Relaxed structures: TiSi2

A uniaxial stress strained TiSi2 along [001]. Positive strain is tensile. The atoms and the rest of the lattice relaxed, so that the only stress is the imposed one.

TiSi2 (Fddd), -0.5% uniaxial strain along [001], relaxed in PBE (VASP):
{"group": "Fddd", "origin": 2, "cell": {"a": 4.812, "b": 8.269, "c": 8.514}, "sites": [["Si", "16f", 0.125, 0.2883, 0.125], ["Ti", "8b", 0.125, 0.125, 0.625]]}

TiSi2 (Fddd), -1.5% uniaxial strain along [001], relaxed in PBE (VASP):
{"group": "Fddd", "origin": 2, "cell": {"a": 4.824, "b": 8.273, "c": 8.429}, "sites": [["Si", "16f", 0.125, 0.2887, 0.125], ["Ti", "8b", 0.125, 0.125, 0.625]]}

TiSi2 (Fddd), -1.5% uniaxial strain along [001], other dimensions held, relaxed in PBE (VASP):
{"group": "Fddd", "origin": 2, "cell": {"a": 4.806, "b": 8.267, "c": 8.429}, "sites": [["Si", "16f", 0.125, 0.2886, 0.125], ["Ti", "8b", 0.125, 0.125, 0.625]]}
